Monoclinic LaScNb2O8 from first principles

LaScNb2O8 was modelled from LaScTa2O8 (Cm; itself made from LaTaO4 by substitution) by replacing Ta by Nb.

Method
VASP relaxed the cell in PBEsol, with PBE PAW potentials (O, Sc_sv, Nb_sv, La), a 520 eV cutoff, Gaussian smearing of 0.02 eV. That geometry also served for r2SCAN (VASP). A copy was also relaxed with the machine-learned potential SevenNet-l3i5.

Computing times, on virtual CPUs of a shared server
Method | k-points | One run
PBEsol (VASP) | 7×7×5 | 3.3 min on 8 CPUs
r2SCAN (VASP) | 7×7×5 | 8.6 min on 8 CPUs
SevenNet-l3i5 | n/a | under 1 s on 1 CPU
One run is the wall time to compute the 12-atom cell from scratch, at fixed geometry with those k-points, plus any analysis of its bands, orbitals and charges, which differs between methods.

Structure
{"space_group": "Cm (No. 8)", "abc_angstrom": [14.912, 3.877, 5.504], "angles": [90, 94.16, 90], "sites": [["O", "2a", 0.0955, 0, 0.2422], ["O", "2a", 0.9008, 0, 0.7008], ["O", "2a", 0.5314, 0, 0.9345], ["O", "2a", 0.4815, 0, 0.449], ["O", "2a", 0.2981, 0, 0.5349], ["O", "2a", 0.7076, 0, 0.0999], ["O", "2a", 0.3403, 0, 0.0333], ["O", "2a", 0.6733, 0, 0.5656], ["Sc", "2a", 0.7947, 0, 0.3924], ["La", "2a", 0.1825, 0, 0.8519], ["Nb", "2a", 0.4124, 0, 0.7767], ["Nb", "2a", 0.582, 0, 0.2857]]}

Properties
Property | Method and value
Band gap (eV) | PBEsol gives 2.91, r2SCAN gives 3.33
Formation energy (eV/atom) | PBEsol gives −3.144, SevenNet-l3i5 gives −2.960
Volume per atom (Å³) | PBEsol gives 13.22, SevenNet-l3i5 gives 14.12
Bulk modulus (GPa) | SevenNet-l3i5 gives 79

In PBEsol the gap is indirect; the valence edge is mainly O p; the conduction edge is mainly Nb d.

Stability
At 0 K, SevenNet-l3i5 finds no imaginary vibration in a supercell of 24 atoms.